Relaxed structures: Ba2BiTaO6

In Ba2BiTaO6, one Ta atom in 4 was replaced by Zn, As or Se. All runs used one cell of 40 atoms, in which the atoms and the lattice relaxed.

Zn substituting for Ta in Ba2BiTaO6 (R-3), 1 in 4, spin-polarized, relaxed in r2SCAN:
{"group": "R-3", "cell": {"a": 12.038, "c": 14.677}, "sites": [["Ba", "6c", 0, 0, 0.2549], ["Ba", "18f", 0.012, 0.506, 0.2482], ["Bi", "3a", 0, 0, 0], ["Bi", "9e", 0, 0.5, 0], ["O", "18f", 0.0041, 0.7713, 0.7624], ["O", "18f", 0.0198, 0.2787, 0.7467], ["O", "18f", 0.0597, 0.181, 0.9088], ["O", "18f", 0.0765, 0.9125, 0.4183], ["Ta", "9d", 0, 0.5, 0.5], ["Zn", "3b", 0, 0, 0.5]]}

Zn substituting for Ta in Ba2BiTaO6 (R-3), 1 in 4, spin-polarized, relaxed in PBEsol:
{"group": "R-3", "cell": {"a": 11.98, "c": 14.584}, "sites": [["Ba", "6c", 0, 0, 0.2545], ["Ba", "18f", 0.0134, 0.5073, 0.2482], ["Bi", "3a", 0, 0, 0], ["Bi", "9e", 0, 0.5, 0], ["O", "18f", 0.003, 0.7743, 0.7635], ["O", "18f", 0.0218, 0.2833, 0.7447], ["O", "18f", 0.0543, 0.1806, 0.9083], ["O", "18f", 0.0751, 0.9115, 0.4189], ["Ta", "9d", 0, 0.5, 0.5], ["Zn", "3b", 0, 0, 0.5]]}

As substituting for Ta in Ba2BiTaO6 (R-3), 1 in 4, relaxed in r2SCAN:
{"group": "R-3", "cell": {"a": 12.081, "c": 14.672}, "sites": [["As", "3b", 0, 0, 0.5], ["Ba", "6c", 0, 0, 0.2514], ["Ba", "18f", 0.0081, 0.5053, 0.25], ["Bi", "3a", 0, 0, 0], ["Bi", "9e", 0, 0.5, 0], ["O", "18f", 0.0061, 0.7755, 0.7628], ["O", "18f", 0.0219, 0.2827, 0.7468], ["O", "18f", 0.057, 0.1808, 0.9094], ["O", "18f", 0.0654, 0.918, 0.4258], ["Ta", "9d", 0, 0.5, 0.5]]}

As substituting for Ta in Ba2BiTaO6 (R-3), 1 in 4, relaxed in PBEsol:
{"group": "R-3", "cell": {"a": 12.031, "c": 14.57}, "sites": [["As", "3b", 0, 0, 0.5], ["Ba", "6c", 0, 0, 0.2507], ["Ba", "18f", 0.0089, 0.5064, 0.2505], ["Bi", "3a", 0, 0, 0], ["Bi", "9e", 0, 0.5, 0], ["O", "18f", 0.0055, 0.7787, 0.7635], ["O", "18f", 0.0237, 0.287, 0.7451], ["O", "18f", 0.0525, 0.1807, 0.9092], ["O", "18f", 0.0639, 0.9156, 0.4251], ["Ta", "9d", 0, 0.5, 0.5]]}

Se substituting for Ta in Ba2BiTaO6 (R-3), 1 in 4, spin-polarized, relaxed in r2SCAN:
40
Lattice="0.0001 -7.0406 -4.9141 6.0969 -3.5482 4.9539 -6.0423 -3.5167 4.9089" pbc="T T T"
Ta -3.015 -8.795 -2.463
O -1.134 -4.643 -1.3
O 2.865 -7.284 -1.169
Ba 0.016 -7.087 -1.189
O -3.221 -7.348 -1.15
Bi 0.068 -10.566 0.017
O 0.118 -8.766 1.107
Ba 3.035 -8.802 1.216
O -5.751 -8.508 1.171
Ba -0.042 -3.518 1.183
O -1.77 -11.268 1.334
O 4.253 -11.208 1.343
Ba -2.886 -8.711 1.3
O 1.094 -6.085 1.322
O -1.779 -6.21 1.356
O 4.497 -6.438 1.483
O 1.471 -1.224 1.502
Ta -6.016 -7.027 2.448
Ta -2.984 -12.324 2.483
Se 0.12 -6.954 2.5
O 1.443 -7.665 3.374
O -1.43 -2.457 3.406
O -4.425 -7.625 3.499
O -4.251 -2.932 3.486
O -1.359 -12.979 3.557
O -0.139 -5.588 3.609
Ba 0.045 -10.538 3.71
O -1.363 -8.207 3.747
Ba -2.971 -5.319 3.675
Ba 3.139 -5.272 3.742
O 1.91 -2.881 3.725
O 5.855 -5.514 3.764
Bi 0.086 -14.064 4.935
Bi 3.076 -8.812 4.947
Bi -2.961 -8.79 4.958
O 3.278 -6.791 6.05
Ba 0.046 -7.02 6.177
O -2.727 -6.88 6.216
O 1.249 -9.404 6.282
O 1.473 -4.596 6.383

Se substituting for Ta in Ba2BiTaO6 (R-3), 1 in 4, spin-polarized, relaxed in PBEsol:
40
Lattice="-0.0068 -6.9876 -4.873 6.0518 -3.5168 4.9144 -6.003 -3.4965 4.8685" pbc="T T T"
O -1.137 -4.659 -1.306
O 2.768 -7.164 -1.228
Ba 0.006 -7.046 -1.198
O -3.228 -7.319 -1.086
Bi -5.984 -10.463 -0.004
Bi 0.033 -10.482 0.016
Bi -2.996 -5.242 -0.011
O 0.083 -8.636 1.144
O -1.825 -11.165 1.245
Ba 2.976 -8.721 1.19
O -5.627 -8.487 1.189
Ba -0.056 -3.53 1.16
Ba -2.885 -8.652 1.3
O 1.141 -6.039 1.306
O 4.2 -11.057 1.362
O 4.464 -6.469 1.41
O -1.712 -6.176 1.381
O 1.413 -1.274 1.449
Ta -5.989 -6.987 2.43
Ta -2.976 -12.233 2.457
Se 0.091 -6.942 2.472
O 1.449 -7.653 3.371
O -1.386 -2.437 3.361
O -1.343 -12.766 3.528
O -4.407 -7.523 3.53
O -4.192 -2.97 3.45
O -0.105 -5.511 3.617
Ba 0.056 -10.45 3.711
O -1.323 -8.093 3.676
O 5.71 -5.478 3.72
Ba -2.925 -5.293 3.664
Ba 3.055 -5.254 3.681
O 1.922 -2.844 3.725
Bi -2.956 -8.73 4.904
O 3.277 -6.702 5.96
Ba 0.051 -6.956 6.135
O 1.225 -9.319 6.245
O -2.67 -6.857 6.204
O 1.433 -4.569 6.374
Ta 3.052 -5.264 7.343
